Relaxed structures from a DFT study of B on Hf's site in HfZrO4 (Cmmm)

They can include metastable forms and reference structures, such as a clean host or a free molecule. Learned potentials proposed many of the starting structures, and made any amorphous part.

A periodic cell (BHf11O48Zr12, charge -1), relaxed in r2SCAN:
72
Lattice="6.855 -6.8707 0 -6.855 -6.8707 0 0 0 -9.7154" pbc="T T T"
Hf 0.025 -6.855 -9.714
O -0.212 -12.458 -8.463
Zr 0.005 -10.275 -8.11
O -3.417 -8.995 -8.062
O 3.487 -8.972 -8.091
O 0.027 -8.224 -8.092
Zr -3.457 -6.875 -8.145
Zr 3.43 -6.862 -8.063
O 0.045 -5.597 -8.09
O 3.435 -4.758 -8.12
O -3.4 -4.749 -8.109
Zr 0.005 -3.416 -8.095
O -0.002 -1.487 -7.787
O -1.323 -10.354 -6.485
O 1.353 -10.399 -6.522
Hf -0.016 -6.874 -6.462
O 2.111 -6.878 -6.484
O -4.777 -6.792 -6.498
O 4.782 -6.828 -6.476
Hf -3.392 -3.466 -6.479
Hf 3.428 -3.46 -6.477
Hf 0.01 -0.012 -6.542
O -2.065 -6.886 -6.441
O -1.349 -3.551 -6.437
O 1.378 -3.537 -6.447
O 0 -12.416 -4.856
Zr 0.023 -10.373 -4.858
O -3.447 -8.996 -4.857
O 3.433 -8.995 -4.857
O 0.058 -8.232 -4.857
Zr -3.43 -6.875 -4.858
Zr 3.453 -6.878 -4.858
O 0.039 -5.577 -4.86
O -3.451 -4.763 -4.858
O 3.474 -4.776 -4.858
Zr 0.026 -3.404 -4.858
O 0.003 -1.288 -4.858
O -2.065 -6.884 -3.275
Hf -0.018 -6.868 -3.256
O -1.348 -3.554 -3.278
O 1.378 -3.54 -3.268
O -1.323 -10.353 -3.229
O 1.352 -10.399 -3.194
Hf -6.846 -6.871 -3.163
O 2.109 -6.876 -3.233
O -4.779 -6.793 -3.217
O 4.781 -6.827 -3.238
Hf -3.392 -3.467 -3.237
Hf 3.429 -3.461 -3.238
O -0.005 -1.489 -1.934
O -3.418 -8.995 -1.655
Zr 3.426 -6.863 -1.656
Zr 0.006 -10.266 -1.606
O 3.485 -8.972 -1.626
O 0.03 -8.221 -1.625
Zr -3.458 -6.875 -1.572
O 0.046 -5.598 -1.624
O 3.434 -4.758 -1.596
O -3.401 -4.748 -1.606
Zr 0.007 -3.418 -1.62
O -0.211 -12.464 -1.259
B -0.744 -12.844 -0.003
Hf -3.445 -10.264 -0.001
O 1.365 -10.276 -0.001
O -1.359 -10.237 -0.002
O -4.633 -6.905 0
O -2.01 -6.888 0
O 2.152 -6.922 0
O 4.902 -6.678 -0.002
O -1.335 -3.463 0
Hf -3.406 -3.436 0
O 1.354 -3.442 0.001

A periodic cell (BHf11O48Zr12, charge +1), relaxed in r2SCAN:
72
Lattice="6.855 -6.8707 0 -6.855 -6.8707 0 0 0 -9.7154" pbc="T T T"
O -1.348 -10.33 -9.658
O 1.322 -10.321 -9.691
Hf 3.42 -10.309 -9.7
O 2.162 -6.839 -9.702
O -1.363 -3.47 -9.707
O 1.326 -3.405 -9.686
Hf 3.402 -3.43 -9.695
O -4.905 -6.757 -9.624
O -6.281 -6.475 -9.228
Zr 0.003 -10.057 -8.102
O -3.425 -8.975 -8.067
O 3.468 -8.971 -8.074
O -0.006 -8.123 -8.089
Zr 3.606 -6.871 -8.144
O -0.032 -5.571 -8.077
O -3.419 -4.755 -8.087
O 3.435 -4.763 -8.106
Zr -0.028 -3.434 -8.05
Zr -3.335 -6.859 -8.037
O -0.268 -1.533 -7.73
O 2.134 -6.858 -6.557
O -1.329 -10.378 -6.51
O 1.324 -10.385 -6.522
O -4.78 -6.826 -6.498
O 4.826 -6.704 -6.467
Hf -3.413 -3.46 -6.456
Hf 3.414 -3.464 -6.465
O -2.062 -6.843 -6.423
Hf 0.066 -6.802 -6.433
O -1.372 -3.613 -6.365
O 1.35 -3.516 -6.428
Hf 0.033 -0.176 -6.416
Zr 0.001 -10.342 -4.857
O -3.432 -8.966 -4.874
O 3.398 -8.967 -4.878
O 0.025 -8.204 -4.869
Zr 3.406 -6.846 -4.894
O 0.003 -12.431 -4.819
Zr -3.445 -6.852 -4.831
O 0.054 -5.579 -4.78
O -3.48 -4.75 -4.803
O 3.395 -4.739 -4.804
Zr 0.001 -3.501 -4.808
O 0.008 -1.351 -4.84
Hf -0.019 -13.72 -3.252
O 4.756 -6.912 -3.29
Hf -3.443 -10.253 -3.219
O -1.354 -10.266 -3.237
O 1.318 -10.317 -3.196
Hf 3.41 -10.257 -3.218
O -4.804 -6.888 -3.216
O -2.113 -6.869 -3.198
Hf -0.009 -6.935 -3.196
O 2.085 -6.886 -3.228
O -1.355 -3.375 -3.2
O 1.327 -3.325 -3.17
Zr 3.441 -6.839 -1.672
O -0.23 -12.476 -1.619
Zr -0.044 -10.345 -1.594
O 3.429 -8.953 -1.579
O -3.438 -8.948 -1.573
Zr -3.462 -6.839 -1.613
O 0.016 -5.504 -1.639
O -3.455 -4.735 -1.622
O 3.429 -4.732 -1.622
Zr -0.029 -3.289 -1.556
O -0.009 -8.193 -1.549
O -0.12 -1.116 -1.445
B 6.432 -6.758 -0.624
O 5.044 -6.774 -0.083
O -2.116 -6.849 -0.005
Hf 0.049 -6.746 -0.032

A periodic cell (BHf11O48Zr12, charge +3), relaxed in r2SCAN:
72
Lattice="6.855 -6.8707 0 -6.855 -6.8707 0 0 0 -9.7154" pbc="T T T"
O -1.311 -10.363 -9.654
Hf -3.415 -10.303 -9.695
O -2.113 -6.83 -9.706
O 2.111 -6.832 -9.705
Hf -3.415 -3.422 -9.698
O 1.351 -3.418 -9.683
O 1.343 -10.32 -9.648
O 4.943 -7.027 -9.482
O 6.289 -6.919 -9.07
O -0.158 -1.145 -8.159
Zr 0.006 -10.02 -8.079
O -3.407 -8.952 -8.099
O 3.364 -8.964 -8.068
O 0.02 -8.077 -8.091
Zr -3.513 -6.854 -8.134
O 0.005 -5.5 -8.067
O -3.415 -4.754 -8.088
O 3.392 -4.752 -8.066
Zr -0.019 -3.473 -8.109
Zr 3.281 -6.854 -7.993
O 1.32 -10.369 -6.493
Hf -3.431 -10.272 -6.466
O -1.329 -10.329 -6.504
Hf 3.425 -10.293 -6.465
O -4.869 -6.853 -6.514
O -2.138 -6.847 -6.532
O 4.774 -6.835 -6.468
O -1.333 -3.342 -6.463
O 1.315 -3.254 -6.482
O 2.036 -6.851 -6.391
Hf -0.081 -6.811 -6.418
Hf -0.045 -0.184 -6.264
O -0.018 -12.445 -4.893
O -0.028 -8.189 -4.854
Zr -3.462 -6.85 -4.887
O 3.395 -4.741 -4.858
Zr -0.001 -10.298 -4.842
O -3.372 -8.965 -4.833
O 3.398 -8.961 -4.84
Zr 3.451 -6.852 -4.828
O -0.017 -5.541 -4.817
O -3.387 -4.744 -4.847
Zr 0.002 -3.479 -4.823
O -0.016 -1.321 -4.707
O -2.075 -6.865 -3.272
O -4.765 -6.81 -3.258
Hf -0.001 -13.614 -3.197
O -1.306 -10.424 -3.186
O 1.338 -10.352 -3.214
Hf -3.405 -10.304 -3.218
Hf -0.007 -6.9 -3.207
O 2.096 -6.869 -3.191
O 4.798 -6.828 -3.191
Hf -3.412 -3.428 -3.22
O -1.321 -3.352 -3.197
O 1.363 -3.415 -3.224
Zr -3.365 -6.857 -1.682
Zr 0.037 -10.327 -1.558
O -3.39 -8.974 -1.604
O 3.42 -8.96 -1.593
O -0.007 -8.192 -1.565
Zr 3.389 -6.867 -1.648
O 0.003 -5.502 -1.636
O 3.462 -4.769 -1.579
O -3.413 -4.747 -1.6
Zr 0.048 -3.34 -1.603
O 0.243 -1.17 -1.52
O 0.185 -12.56 -1.419
B -6.221 -6.893 -0.732
O -4.954 -6.867 -0.099
Hf -0.024 -6.755 -0.038
O -1.327 -3.383 -0.002

A periodic cell (BHf11O48Zr12, atomic moments summing to 0.9 μB), relaxed in r2SCAN:
72
Lattice="6.855 -6.8707 0 -6.855 -6.8707 0 0 0 -9.7154" pbc="T T T"
O -1.349 -10.298 -9.687
O 1.338 -10.338 -9.71
O -2.019 -6.88 -9.71
O -4.655 -6.797 -9.684
Hf -3.427 -3.452 -9.709
O -1.349 -3.46 -9.696
O 1.34 -3.415 -9.698
Hf 3.412 -3.422 -9.709
O -0.005 -13.03 -8.909
Zr 0.009 -10.135 -8.126
O -3.417 -9.002 -8.058
O 3.464 -8.984 -8.081
O 0.031 -8.186 -8.079
Zr -3.426 -6.876 -8.129
Zr 3.493 -6.878 -8.129
O 0.021 -5.599 -8.073
O -3.384 -4.752 -8.094
O 3.429 -4.77 -8.123
Zr 0 -3.483 -8.058
O -0.078 -1.585 -7.694
O -1.316 -10.426 -6.521
O 1.334 -10.436 -6.532
O 2.13 -6.867 -6.531
O -4.779 -6.784 -6.492
O 4.823 -6.742 -6.514
Hf -3.4 -3.48 -6.466
Hf 3.422 -3.478 -6.471
Hf 0.035 -0.122 -6.498
O -2.051 -6.86 -6.43
Hf 0.016 -6.838 -6.429
O -1.359 -3.596 -6.383
O 1.373 -3.566 -6.413
Zr 0.015 -10.349 -4.866
O -3.429 -8.979 -4.89
O 3.412 -8.978 -4.889
O 0.038 -8.221 -4.866
Zr 3.447 -6.86 -4.892
O 0.002 -1.316 -4.858
O -0.005 -12.429 -4.779
Zr -3.417 -6.86 -4.846
O 0.044 -5.556 -4.805
O -3.449 -4.752 -4.806
O 3.431 -4.756 -4.806
Zr 0.015 -3.454 -4.823
O 2.086 -6.882 -3.279
O 4.762 -6.932 -3.264
Hf 0 -13.732 -3.231
Hf -3.435 -10.255 -3.229
O -1.345 -10.273 -3.247
O 1.335 -10.342 -3.206
Hf 3.428 -10.267 -3.224
O -4.797 -6.898 -3.208
O -2.078 -6.879 -3.247
Hf -0.025 -6.884 -3.212
O -1.336 -3.329 -3.19
O 1.329 -3.282 -3.165
Zr 3.383 -6.845 -1.682
O -0.247 -12.456 -1.564
Zr -0.031 -10.33 -1.615
O -3.4 -8.971 -1.596
O 3.412 -8.963 -1.588
O 0.027 -8.195 -1.589
Zr -3.47 -6.848 -1.558
O 0.03 -5.5 -1.632
O -3.399 -4.731 -1.637
O 3.406 -4.735 -1.637
Zr -0.023 -3.206 -1.539
O -0.131 -1.06 -1.317
B 6.313 -6.639 -0.513
O 4.884 -6.769 -0.128
O 2.134 -6.87 0.001
Hf 0.025 -6.777 -0.039

A periodic cell (BHf11O48Zr12, charge +2, atomic moments summing to 0.9 μB), relaxed in r2SCAN:
72
Lattice="6.855 -6.8707 0 -6.855 -6.8707 0 0 0 -9.7154" pbc="T T T"
O 1.301 -10.353 -9.665
O -1.363 -10.323 -9.653
Hf 3.404 -10.304 -9.697
O 2.161 -6.834 -9.699
O -1.378 -3.468 -9.705
O 1.311 -3.404 -9.691
Hf 3.388 -3.434 -9.696
O -4.986 -6.803 -9.591
O -6.26 -6.579 -9.238
Zr -0.024 -10.03 -8.089
O -3.442 -8.952 -8.08
O 3.454 -8.969 -8.077
O -0.011 -8.096 -8.09
Zr 3.587 -6.866 -8.13
O -0.023 -5.547 -8.072
O -3.434 -4.769 -8.09
O 3.436 -4.758 -8.097
Zr -0.042 -3.405 -8.059
Zr -3.25 -6.853 -8
O -0.169 -1.446 -7.83
O 2.154 -6.852 -6.55
O -1.344 -10.356 -6.499
O 1.31 -10.376 -6.523
O -4.768 -6.82 -6.513
O 4.847 -6.735 -6.469
Hf -3.436 -3.448 -6.456
Hf 3.397 -3.449 -6.464
O -2.039 -6.843 -6.397
Hf 0.1 -6.791 -6.431
O -1.375 -3.529 -6.387
O 1.333 -3.486 -6.432
Hf 0.043 -0.181 -6.371
O -3.437 -8.961 -4.865
O 3.379 -8.972 -4.861
O 0.052 -8.199 -4.871
Zr -3.48 -6.854 -4.852
Zr 3.444 -6.847 -4.885
O 0.022 -12.431 -4.826
Zr -0.01 -10.33 -4.85
O 0.06 -5.572 -4.785
O -3.473 -4.753 -4.816
O 3.385 -4.738 -4.816
Zr -0.01 -3.507 -4.808
O 0.018 -1.346 -4.805
O 4.777 -6.881 -3.277
Hf 0.008 -13.698 -3.239
Hf -3.456 -10.267 -3.221
O -1.36 -10.28 -3.226
O 1.303 -10.342 -3.186
Hf 3.395 -10.276 -3.218
O -4.778 -6.876 -3.2
O -2.078 -6.878 -3.241
Hf 0.038 -6.941 -3.21
O 2.102 -6.883 -3.236
O -1.373 -3.401 -3.203
O 1.317 -3.332 -3.173
Zr -3.333 -6.856 -1.686
Zr 3.435 -6.846 -1.668
O -0.215 -12.498 -1.557
Zr -0.053 -10.324 -1.579
O 3.409 -8.965 -1.586
O -3.446 -8.942 -1.569
O 0.011 -5.509 -1.645
O -3.483 -4.766 -1.595
O 3.418 -4.735 -1.618
Zr -0.045 -3.327 -1.569
O -0.002 -8.189 -1.549
O -0.16 -1.137 -1.47
B 6.354 -6.811 -0.68
O 5.021 -6.8 -0.092
O -2.105 -6.84 -0.001
Hf 0.068 -6.729 -0.026

A periodic cell (BHf23O96Zr24, charge -1), relaxed in r2SCAN:
144
Lattice="-13.71 0 0 -6.855 -6.8707 9.7154 -6.855 6.8707 9.7154" pbc="T T T"
O -8.876 0 0
Zr -10.322 0.003 1.563
Zr -3.437 0.027 1.654
Hf -13.716 -0.008 3.122
Hf -6.876 -0.006 3.241
O -4.759 0.007 3.232
O -15.795 0.06 3.238
O -11.646 0.096 3.21
O -8.924 -0.004 3.256
Zr -13.702 -3.413 4.835
O -10.294 -2.105 4.847
O -13.714 -1.294 4.803
Zr -10.289 0.012 4.825
O -6.841 1.325 4.84
O -17.122 2.117 4.847
O -3.433 -2.105 4.861
O -6.832 -1.329 4.867
Zr -17.128 0.011 4.868
O -13.719 1.338 4.86
O -10.294 2.123 4.858
Zr -13.704 3.415 4.857
Hf -13.703 0.012 6.439
O -8.199 -3.452 6.492
O -5.519 -3.512 6.52
Hf -17.128 -3.444 6.483
O -15.056 -3.426 6.469
O -12.364 -3.417 6.474
Hf -10.289 -3.421 6.472
O -15.789 0.001 6.478
O -11.629 0.007 6.468
O -8.943 0.012 6.462
Hf -6.86 0.036 6.465
O -4.769 0.012 6.477
Hf -17.138 3.427 6.481
O -15.047 3.436 6.471
O -12.357 3.441 6.476
Hf -10.267 3.441 6.473
O -8.212 3.354 6.451
O -5.489 3.357 6.456
O -6.87 5.418 7.854
O -13.679 -5.544 8.095
O -17.104 -4.739 8.103
O -10.301 -4.731 8.105
Zr -13.717 -3.426 8.087
Zr -6.864 -3.375 8.108
O -17.143 -2.105 8.086
O -10.293 -2.09 8.083
O -13.708 -1.317 8.083
O -6.861 -1.32 8.089
Zr -17.137 0.005 8.1
Zr -10.285 0.02 8.085
O -13.705 1.322 8.093
O -6.856 1.301 8.092
O -17.116 2.111 8.106
O -10.299 2.128 8.1
Zr -13.704 3.431 8.097
Zr -6.848 3.476 8.107
O -17.131 4.751 8.078
O -10.238 4.785 8.1
O -13.681 5.546 8.097
O -7.085 -5.566 8.463
Hf -13.693 -6.869 9.716
O -8.822 -6.655 9.715
B -7.612 -5.957 9.715
O -19.219 -3.392 9.715
Hf -17.135 -3.43 9.715
O -15.055 -3.414 9.716
O -12.376 -3.406 9.716
Hf -10.31 -3.392 9.715
O -8.231 -3.344 9.715
O -18.485 -0.007 9.715
O -15.788 -0.011 9.715
Hf -13.705 -0.007 9.716
O -11.626 0.001 9.715
O -8.944 0.005 9.715
Hf -6.862 0.043 9.716
O -19.206 3.417 9.716
O -15.049 3.445 9.715
O -12.353 3.446 9.716
O -8.201 3.406 9.715
Hf -17.139 3.456 9.715
Hf -10.268 3.452 9.715
O -18.356 6.868 9.715
O -11.573 6.86 9.715
O -20.795 -5.564 10.966
O -13.679 -5.544 11.336
O -17.104 -4.739 11.328
O -10.301 -4.731 11.326
Zr -20.574 -3.378 11.322
Zr -13.717 -3.426 11.345
O -17.143 -2.105 11.344
O -10.293 -2.09 11.348
O -20.572 -1.321 11.34
O -13.708 -1.317 11.348
Zr -17.137 0.005 11.331
Zr -10.285 0.02 11.345
O -20.565 1.301 11.339
O -13.706 1.322 11.337
O -17.116 2.111 11.325
O -10.298 2.128 11.331
Zr -13.705 3.43 11.334
Zr -20.559 3.477 11.324
O -10.238 4.785 11.33
O -13.681 5.546 11.334
O -17.131 4.751 11.353
O -20.581 5.419 11.575
O -21.909 -3.452 12.939
O -19.229 -3.511 12.911
Hf -17.128 -3.443 12.948
Hf -17.138 3.428 12.95
O -15.056 -3.427 12.961
O -12.364 -3.416 12.957
Hf -10.29 -3.421 12.959
O -22.652 0.012 12.969
Hf -20.569 0.033 12.965
O -18.479 0.011 12.953
O -15.789 0.002 12.953
Hf -13.703 0.012 12.994
O -11.629 0.007 12.963
O -21.922 3.355 12.98
O -19.199 3.358 12.975
O -15.047 3.435 12.96
O -12.357 3.442 12.955
Hf -10.268 3.441 12.958
Zr -13.702 -3.41 14.596
O -17.142 -2.105 14.57
O -10.294 -2.105 14.584
O -20.542 -1.329 14.564
O -13.714 -1.294 14.627
Zr -23.999 0.012 14.605
Zr -17.127 0.011 14.562
O -20.551 1.325 14.59
O -13.719 1.338 14.572
O -17.122 2.117 14.583
O -10.294 2.123 14.572
Zr -13.703 3.415 14.574
O -22.633 -0.003 16.175
Hf -20.586 -0.006 16.19
O -18.47 0.007 16.198
O -15.795 0.061 16.193
O -11.646 0.096 16.22
Hf -13.716 -0.004 16.313
Zr -17.148 0.026 17.777
Zr -24.032 0.003 17.867

A periodic cell (BHf23O96Zr24, charge +1), relaxed in r2SCAN:
144
Lattice="-13.71 0 0 -6.855 -6.8707 9.7154 -6.855 6.8707 9.7154" pbc="T T T"
Zr -3.231 -0.014 1.567
Zr -10.189 0.002 1.654
O -11.623 0.044 3.2
Hf -6.77 -0.001 3.223
O -4.686 -0.012 3.151
O -15.71 0.157 3.234
Hf -13.655 -0.199 3.318
O -8.898 0.001 3.25
Zr -6.843 -3.422 4.843
O -17.112 -2.106 4.832
O -10.297 -2.106 4.836
O -6.808 -1.314 4.842
Zr -3.415 0.012 4.827
O -6.81 1.325 4.847
Zr -13.707 3.37 4.837
O -13.689 -1.368 4.897
Zr -10.269 0.006 4.867
O -13.685 1.29 4.886
O -10.269 2.113 4.859
O -3.453 2.121 4.868
Zr -6.842 3.43 4.863
O -4.757 0 6.448
O -15.059 -3.46 6.48
O -12.359 -3.456 6.485
O -5.52 -3.467 6.494
Hf -17.139 -3.421 6.466
Hf -10.285 -3.424 6.462
O -8.2 -3.41 6.455
O -15.78 -0.007 6.458
Hf -13.704 0.013 6.51
O -11.616 -0.014 6.473
O -8.924 0.001 6.461
Hf -6.839 0.002 6.471
O -15.053 3.437 6.462
O -12.366 3.435 6.462
Hf -17.14 3.456 6.472
Hf -10.281 3.451 6.467
O -8.193 3.503 6.478
O -5.519 3.544 6.499
O -7.069 -5.608 8.046
O -13.693 -5.58 8.088
O -17.143 -4.757 8.078
O -10.269 -4.759 8.072
Zr -13.71 -3.455 8.089
Zr -6.887 -3.473 8.087
O -17.144 -2.11 8.091
O -10.262 -2.115 8.093
O -13.706 -1.339 8.099
O -6.862 -1.315 8.102
Zr -17.13 0.006 8.072
Zr -10.273 -0.001 8.094
O -13.704 1.315 8.105
O -6.844 1.389 8.054
O -17.139 2.123 8.08
O -10.286 2.115 8.075
Zr -13.709 3.422 8.092
Zr -6.871 3.576 8.128
O -17.156 4.777 8.104
O -10.266 4.766 8.099
O -13.691 5.529 8.117
O -6.964 5.758 8.225
O -8.654 -6.776 9.595
O -19.23 -3.471 9.706
O -8.187 -3.473 9.744
Hf -17.133 -3.443 9.702
O -15.055 -3.444 9.71
O -12.36 -3.449 9.713
Hf -10.289 -3.448 9.703
O -18.488 0.016 9.689
O -15.792 -0.009 9.7
Hf -13.71 -0.023 9.715
O -11.625 -0.015 9.705
O -8.93 0.013 9.708
Hf -6.853 0.113 9.653
Hf -17.143 3.439 9.709
O -15.059 3.438 9.704
O -12.361 3.439 9.709
Hf -10.281 3.426 9.704
O -8.204 3.399 9.694
O -19.23 3.469 9.711
Hf -13.654 6.868 9.714
O -11.529 6.861 9.719
O -18.605 -6.758 9.772
O -19.991 -6.471 10.165
O -13.699 -5.558 11.319
O -17.097 -4.763 11.321
O -10.26 -4.778 11.303
Zr -13.71 -3.442 11.333
Zr -20.543 -3.209 11.298
O -17.169 -2.119 11.323
O -10.262 -2.125 11.328
O -20.561 -1.272 11.312
O -13.71 -1.333 11.328
Zr -17.145 0.001 11.306
Zr -10.285 -0.006 11.321
O -20.575 1.297 11.334
O -13.712 1.319 11.315
O -17.137 2.112 11.317
O -10.302 2.104 11.318
Zr -20.576 3.434 11.343
Zr -13.711 3.432 11.326
O -17.146 4.763 11.334
O -10.196 4.759 11.33
O -13.7 5.55 11.324
O -20.789 5.336 11.687
O -21.882 -3.53 12.882
O -19.23 -3.539 12.887
Hf -10.276 -3.465 12.935
Hf -17.127 -3.449 12.94
O -12.353 -3.448 12.941
O -18.501 0.001 12.923
O -15.803 -0.003 12.931
Hf -13.72 0.004 12.923
O -11.633 -0.004 12.941
Hf -17.142 3.42 12.947
O -15.052 3.435 12.95
O -12.359 3.435 12.938
Hf -10.265 3.408 12.948
O -15.051 -3.439 12.954
O -22.651 0.002 12.952
Hf -20.575 0.054 12.975
O -21.929 3.246 13.02
O -19.208 3.354 12.982
O -23.963 -2.118 14.541
O -17.179 -2.121 14.541
O -20.572 -1.357 14.541
O -13.713 -1.327 14.529
Zr -17.16 -0.005 14.534
Zr -10.295 -0.005 14.552
O -20.55 1.275 14.62
O -13.717 1.327 14.553
O -17.128 2.106 14.573
O -10.323 2.102 14.586
Zr -20.564 3.359 14.578
O -15.808 -0.051 16.125
Hf -13.723 -0.006 16.116
Hf -20.573 -0.072 16.203
O -22.673 -0.014 16.214
O -18.484 -0.021 16.193
O -11.654 -0.019 16.181
Zr -24.023 0.014 17.784
Zr -17.117 0.007 17.753
B -14.122 0.118 18.761
O -22.671 -0.012 19.404

A periodic cell (BHf23O96Zr24, charge +3), relaxed in r2SCAN:
144
Lattice="-13.71 0 0 -6.855 -6.8707 9.7154 -6.855 6.8707 9.7154" pbc="T T T"
O -8.989 -0.006 0.012
Hf -6.881 -0.002 0.011
O -0.575 -0.035 0.621
Zr -10.398 -0.009 1.586
Zr -3.585 -0.018 1.717
O -15.813 0.034 3.237
O -11.753 0.02 3.198
O -9.03 -0.015 3.177
Hf -6.948 -0.013 3.237
O -4.835 -0.016 3.307
Hf -13.786 -0.146 3.466
Zr -6.868 -3.428 4.865
O -10.284 -2.113 4.873
O -3.435 -2.112 4.866
O -6.911 -1.331 4.863
Zr -17.159 -0.001 4.915
Zr -10.317 -0.001 4.857
O -13.745 1.283 4.871
O -6.912 1.307 4.86
O -10.281 2.103 4.858
O -3.436 2.103 4.862
Zr -13.71 3.414 4.851
Zr -6.865 3.412 4.856
O -13.75 -1.352 4.955
O -12.362 -3.456 6.481
Hf -10.279 -3.452 6.482
O -8.186 -3.536 6.522
O -5.519 -3.478 6.495
Hf -17.136 -3.444 6.475
O -15.051 -3.449 6.475
O -15.804 0.002 6.504
O -11.656 -0.001 6.473
O -8.966 -0.007 6.455
Hf -6.882 -0.016 6.465
O -4.803 -0.007 6.489
Hf -17.133 3.434 6.471
O -15.046 3.417 6.463
O -12.372 3.42 6.466
Hf -10.282 3.429 6.477
O -8.191 3.518 6.502
O -5.512 3.456 6.469
Hf -13.727 0.029 6.592
O -13.717 -5.573 8.094
O -17.125 -4.772 8.095
O -10.248 -4.797 8.113
Zr -13.71 -3.451 8.1
Zr -6.828 -3.492 8.125
O -17.163 -2.123 8.102
O -10.266 -2.134 8.101
O -13.717 -1.331 8.12
O -6.866 -1.35 8.122
Zr -17.158 -0.006 8.116
Zr -10.297 -0.01 8.089
O -13.717 1.327 8.144
O -6.862 1.364 8.065
O -17.152 2.111 8.094
O -10.288 2.11 8.094
Zr -13.713 3.439 8.103
Zr -6.822 3.511 8.096
O -17.128 4.761 8.09
O -10.28 4.764 8.099
O -13.717 5.543 8.108
O -6.675 -5.719 8.198
O -6.626 5.678 8.164
Hf -6.862 0.079 9.646
O -15.053 -3.452 9.723
O -12.359 -3.455 9.714
Hf -10.284 -3.461 9.72
Hf -17.124 -3.448 9.712
O -18.504 0.016 9.727
O -15.8 -0.009 9.721
O -11.629 -0.014 9.716
O -8.928 0.011 9.696
O -19.232 3.443 9.732
Hf -17.135 3.432 9.709
O -15.059 3.438 9.721
O -12.371 3.434 9.716
Hf -10.298 3.434 9.718
O -8.199 3.478 9.692
O -19.23 -3.481 9.765
O -8.175 -3.533 9.755
Hf -13.713 -0.018 9.752
O -8.785 6.715 9.921
O -13.703 -5.569 11.338
O -17.163 -4.785 11.319
O -10.317 -4.793 11.332
Zr -13.701 -3.453 11.336
Zr -20.569 -3.184 11.325
O -17.162 -2.122 11.335
O -10.238 -2.13 11.33
O -13.709 -1.34 11.34
O -20.568 -1.244 11.323
Zr -17.141 0 11.329
Zr -10.268 -0.007 11.313
O -13.713 1.317 11.339
O -20.576 1.361 11.335
O -17.153 2.118 11.344
O -10.256 2.111 11.333
Zr -20.604 3.379 11.301
Zr -13.714 3.43 11.341
O -17.177 4.772 11.317
O -10.331 4.755 11.347
O -13.705 5.549 11.334
O -20.741 5.742 11.263
O -21.889 -3.529 12.897
O -19.244 -3.524 12.899
Hf -17.137 -3.452 12.941
O -15.062 -3.453 12.946
O -22.623 0.008 12.934
O -15.785 -0.011 12.949
Hf -13.697 -0.011 12.926
O -11.62 -0.012 12.93
Hf -17.147 3.448 12.948
O -21.905 3.502 12.95
O -19.257 3.566 12.92
Hf -10.287 -3.458 12.95
O -12.365 -3.445 12.961
Hf -20.561 0.042 12.993
O -18.488 0.006 12.955
O -15.069 3.449 12.957
O -12.377 3.425 12.971
Hf -10.297 3.431 12.959
O -20.549 -1.336 14.547
Zr -17.115 -0.01 14.536
Zr -10.285 -0.01 14.531
O -13.703 1.32 14.547
O -23.955 -2.125 14.551
O -17.166 -2.121 14.556
O -13.699 -1.331 14.559
O -20.538 1.314 14.593
O -23.971 2.106 14.567
O -17.169 2.108 14.557
Zr -20.565 3.379 14.585
Hf -13.697 0.007 16.09
O -22.617 -0.016 16.161
Hf -20.55 -0.042 16.216
O -18.45 -0.017 16.222
O -15.76 -0.009 16.192
O -11.598 0.005 16.154
Zr -23.92 -0.004 17.739
Zr -17.143 -0.019 17.757
B -26.789 -0.027 18.622
O -25.539 -0.001 19.285
O -18.44 -0.011 19.413
